Relaxed structures: TiSi3C4

In TiSi3C4, a fraction x of the Si atoms was replaced by V. Every composition used one cell of 8 atoms with 3 of these sites, and the atoms and the lattice relaxed.

TiSi3C4 (Pmm2), relaxed in LDA (VASP):
{"group": "Pmm2", "cell": {"a": 3.103, "b": 6.278, "c": 4.436}, "sites": [["C", "1c", 0.5, 0, 0.5284], ["C", "1d", 0.5, 0.5, 0.4936], ["C", "2g", 0, 0.2644, 0.9905], ["Si", "1b", 0, 0.5, 0.2501], ["Si", "2h", 0.5, 0.2559, 0.7499], ["Ti", "1a", 0, 0, 0.2472]]}

TiSi3C4 (Pmm2), relaxed in r2SCAN+rVV10 (our DFT code):
{"group": "Pmm2", "cell": {"a": 3.122, "b": 6.313, "c": 4.455}, "sites": [["C", "1c", 0.5, 0, 0.5307], ["C", "1d", 0.5, 0.5, 0.4926], ["C", "2g", 0, 0.2652, 0.9897], ["Si", "1b", 0, 0.5, 0.2488], ["Si", "2h", 0.5, 0.2565, 0.7502], ["Ti", "1a", 0, 0, 0.2482]]}

TiSi3C4 (Pmm2), relaxed in r2SCAN-L (VASP):
{"group": "Pmm2", "cell": {"a": 3.125, "b": 6.319, "c": 4.461}, "sites": [["C", "1c", 0.5, 0, 0.5314], ["C", "1d", 0.5, 0.5, 0.4922], ["C", "2g", 0, 0.2655, 0.9895], ["Si", "1b", 0, 0.5, 0.2486], ["Si", "2h", 0.5, 0.2565, 0.7503], ["Ti", "1a", 0, 0, 0.2484]]}

TiSi3C4 (Pmm2), relaxed in HSE06 (our DFT code):
{"group": "Pmm2", "cell": {"a": 3.12, "b": 6.305, "c": 4.453}, "sites": [["C", "1c", 0.5, 0, 0.5293], ["C", "1d", 0.5, 0.5, 0.4928], ["C", "2g", 0, 0.2645, 0.9901], ["Si", "1b", 0, 0.5, 0.2487], ["Si", "2h", 0.5, 0.2567, 0.7502], ["Ti", "1a", 0, 0, 0.2486]]}

TiSi3C4 (Pmm2), relaxed in AM05 (SIESTA):
{"group": "Pmm2", "cell": {"a": 3.133, "b": 6.337, "c": 4.474}, "sites": [["C", "1c", 0.5, 0, 0.5276], ["C", "1d", 0.5, 0.5, 0.4932], ["C", "2g", 0, 0.2638, 0.991], ["Si", "1b", 0, 0.5, 0.2496], ["Si", "2h", 0.5, 0.2564, 0.7499], ["Ti", "1a", 0, 0, 0.2479]]}

TiVSi2C4 (Pm), relaxed in PBEsol (our DFT code):
{"group": "Pm", "cell": {"a": 4.429, "b": 3.128, "c": 6.447, "beta": 90.2}, "sites": [["C", "1a", 0.991, 0, 0.2714], ["C", "1a", 0.9934, 0, 0.7346], ["C", "1b", 0.4923, 0.5, 0.506], ["C", "1b", 0.5281, 0.5, 0.9895], ["Si", "1a", 0.254, 0, 0.505], ["Si", "1b", 0.7583, 0.5, 0.741], ["Ti", "1a", 0.2419, 0, 0.0035], ["V", "1b", 0.741, 0.5, 0.2489]]}

TiVSi2C4 (Pm), relaxed in LDA (VASP):
{"group": "Pm", "cell": {"a": 4.409, "b": 3.112, "c": 6.404, "beta": 90.22}, "sites": [["C", "1a", 0.99, 0, 0.2714], ["C", "1a", 0.9941, 0, 0.735], ["C", "1b", 0.4931, 0.5, 0.5056], ["C", "1b", 0.5267, 0.5, 0.9894], ["Si", "1a", 0.2547, 0, 0.5047], ["Si", "1b", 0.7589, 0.5, 0.7414], ["Ti", "1a", 0.2416, 0, 0.0041], ["V", "1b", 0.7408, 0.5, 0.2484]]}

TiVSi2C4 (Pm), relaxed in r2SCAN+rVV10 (our DFT code):
{"group": "Pm", "cell": {"a": 4.44, "b": 3.134, "c": 6.459, "beta": 90.22}, "sites": [["C", "1a", 0.9917, 0, 0.7336], ["C", "1a", 0.993, 0, 0.2709], ["C", "1b", 0.4901, 0.5, 0.5073], ["C", "1b", 0.5299, 0.5, 0.9894], ["Si", "1a", 0.2526, 0, 0.5052], ["Si", "1b", 0.7576, 0.5, 0.7413], ["Ti", "1a", 0.2434, 0, 0.0022], ["V", "1b", 0.7416, 0.5, 0.2501]]}

TiVSi2C4 (Pm), relaxed in r2SCAN-L (VASP):
{"group": "Pm", "cell": {"a": 4.45, "b": 3.137, "c": 6.479, "beta": 90.22}, "sites": [["C", "1a", 0.9911, 0, 0.7334], ["C", "1a", 0.9947, 0, 0.2718], ["C", "1b", 0.4894, 0.5, 0.5079], ["C", "1b", 0.5303, 0.5, 0.9883], ["Si", "1a", 0.2524, 0, 0.5057], ["Si", "1b", 0.7574, 0.5, 0.7408], ["Ti", "1a", 0.2431, 0, 0.0023], ["V", "1b", 0.7415, 0.5, 0.2498]]}

TiVSi2C4 (Pm), relaxed in HSE06 (our DFT code):
{"group": "Pm", "cell": {"a": 4.431, "b": 3.128, "c": 6.443, "beta": 90.44}, "sites": [["C", "1a", 0.9889, 0, 0.2708], ["C", "1a", 0.9942, 0, 0.7348], ["C", "1b", 0.4906, 0.5, 0.5055], ["C", "1b", 0.5286, 0.5, 0.9877], ["Si", "1a", 0.253, 0, 0.5054], ["Si", "1b", 0.7591, 0.5, 0.7414], ["Ti", "1a", 0.2462, 0, 0.0041], ["V", "1b", 0.7393, 0.5, 0.2502]]}

TiVSi2C4 (Pm), relaxed in AM05 (SIESTA):
{"group": "Pm", "cell": {"a": 4.445, "b": 3.14, "c": 6.474, "beta": 90.22}, "sites": [["C", "1a", 0.9907, 0, 0.2703], ["C", "1a", 0.9943, 0, 0.7356], ["C", "1b", 0.4932, 0.5, 0.5054], ["C", "1b", 0.527, 0.5, 0.9903], ["Si", "1a", 0.2538, 0, 0.5048], ["Si", "1b", 0.758, 0.5, 0.7411], ["Ti", "1a", 0.242, 0, 0.0039], ["V", "1b", 0.7411, 0.5, 0.2486]]}

TiV2SiC4 (Pmm2), relaxed in PBEsol (our DFT code):
{"group": "Pmm2", "cell": {"a": 3.136, "b": 6.465, "c": 4.473}, "sites": [["C", "1c", 0.5, 0, 0.5245], ["C", "1d", 0.5, 0.5, 0.4926], ["C", "2g", 0, 0.2712, 0.9948], ["Si", "1b", 0, 0.5, 0.2575], ["Ti", "1a", 0, 0, 0.2378], ["V", "2h", 0.5, 0.2511, 0.749]]}

TiV2SiC4 (Pmm2), relaxed in LDA (VASP):
{"group": "Pmm2", "cell": {"a": 3.118, "b": 6.426, "c": 4.446}, "sites": [["C", "1c", 0.5, 0, 0.5235], ["C", "1d", 0.5, 0.5, 0.4938], ["C", "2g", 0, 0.2711, 0.9947], ["Si", "1b", 0, 0.5, 0.2584], ["Ti", "1a", 0, 0, 0.237], ["V", "2h", 0.5, 0.2508, 0.7489]]}

TiV2SiC4 (Pmm2), relaxed in r2SCAN+rVV10 (our DFT code):
{"group": "Pmm2", "cell": {"a": 3.15, "b": 6.493, "c": 4.479}, "sites": [["C", "1c", 0.5, 0, 0.526], ["C", "1d", 0.5, 0.5, 0.4898], ["C", "2g", 0, 0.2715, 0.9953], ["Si", "1b", 0, 0.5, 0.2558], ["Ti", "1a", 0, 0, 0.2389], ["V", "2h", 0.5, 0.2514, 0.7495]]}

TiV2SiC4 (Pmm2), relaxed in r2SCAN-L (VASP):
{"group": "Pmm2", "cell": {"a": 3.155, "b": 6.516, "c": 4.497}, "sites": [["C", "1c", 0.5, 0, 0.525], ["C", "1d", 0.5, 0.5, 0.489], ["C", "2g", 0, 0.2723, 0.9964], ["Si", "1b", 0, 0.5, 0.2561], ["Ti", "1a", 0, 0, 0.2378], ["V", "2h", 0.5, 0.2511, 0.7496]]}

TiV2SiC4 (Pmm2), relaxed in HSE06 (our DFT code):
{"group": "Pmm2", "cell": {"a": 3.143, "b": 6.491, "c": 4.446}, "sites": [["C", "1c", 0.5, 0, 0.5264], ["C", "1d", 0.5, 0.5, 0.4918], ["C", "2g", 0, 0.2713, 0.9937], ["Si", "1b", 0, 0.5, 0.2555], ["Ti", "1a", 0, 0, 0.2398], ["V", "2h", 0.5, 0.2508, 0.7495]]}

TiV2SiC4 (Pmm2), relaxed in AM05 (SIESTA):
{"group": "Pmm2", "cell": {"a": 3.147, "b": 6.479, "c": 4.488}, "sites": [["C", "1c", 0.5, 0, 0.5233], ["C", "1d", 0.5, 0.5, 0.4946], ["C", "2g", 0, 0.2701, 0.9941], ["Si", "1b", 0, 0.5, 0.2579], ["Ti", "1a", 0, 0, 0.2375], ["V", "2h", 0.5, 0.2505, 0.7492]]}

TiV3C4 (Pmm2), relaxed in PBEsol (our DFT code):
{"group": "Pmm2", "cell": {"a": 3.19, "b": 6.396, "c": 4.514}, "sites": [["C", "1c", 0.5, 0, 0.5283], ["C", "1d", 0.5, 0.5, 0.4915], ["C", "2g", 0, 0.26, 0.9914], ["Ti", "1a", 0, 0, 0.2529], ["V", "1b", 0, 0.5, 0.2467], ["V", "2h", 0.5, 0.2552, 0.7489]]}

TiV3C4 (Pmm2), relaxed in LDA (VASP):
{"group": "Pmm2", "cell": {"a": 3.169, "b": 6.356, "c": 4.485}, "sites": [["C", "1c", 0.5, 0, 0.5284], ["C", "1d", 0.5, 0.5, 0.4914], ["C", "2g", 0, 0.26, 0.9914], ["Ti", "1a", 0, 0, 0.2527], ["V", "1b", 0, 0.5, 0.2469], ["V", "2h", 0.5, 0.2553, 0.7488]]}

TiV3C4 (Pmm2), relaxed in r2SCAN+rVV10 (our DFT code):
{"group": "Pmm2", "cell": {"a": 3.205, "b": 6.422, "c": 4.532}, "sites": [["C", "1c", 0.5, 0, 0.5282], ["C", "1d", 0.5, 0.5, 0.4913], ["C", "2g", 0, 0.2597, 0.9914], ["Ti", "1a", 0, 0, 0.254], ["V", "1b", 0, 0.5, 0.2456], ["V", "2h", 0.5, 0.2552, 0.7491]]}

TiV3C4 (Pmm2), relaxed in r2SCAN-L (VASP):
{"group": "Pmm2", "cell": {"a": 3.221, "b": 6.445, "c": 4.549}, "sites": [["C", "1c", 0.5, 0, 0.5268], ["C", "1d", 0.5, 0.5, 0.4918], ["C", "2g", 0, 0.2596, 0.9915], ["Ti", "1a", 0, 0, 0.2536], ["V", "1b", 0, 0.5, 0.2462], ["V", "2h", 0.5, 0.2549, 0.7493]]}

TiV3C4 (Pmm2), relaxed in HSE06 (our DFT code):
{"group": "Pmm2", "cell": {"a": 3.191, "b": 6.384, "c": 4.517}, "sites": [["C", "1c", 0.5, 0, 0.5299], ["C", "1d", 0.5, 0.5, 0.4902], ["C", "2g", 0, 0.2594, 0.9908], ["Ti", "1a", 0, 0, 0.2559], ["V", "1b", 0, 0.5, 0.2437], ["V", "2h", 0.5, 0.2558, 0.7493]]}

TiV3C4 (Pmm2), relaxed in AM05 (SIESTA):
{"group": "Pmm2", "cell": {"a": 3.197, "b": 6.408, "c": 4.522}, "sites": [["C", "1c", 0.5, 0, 0.5277], ["C", "1d", 0.5, 0.5, 0.4916], ["C", "2g", 0, 0.2599, 0.9916], ["Ti", "1a", 0, 0, 0.2527], ["V", "1b", 0, 0.5, 0.2469], ["V", "2h", 0.5, 0.255, 0.749]]}
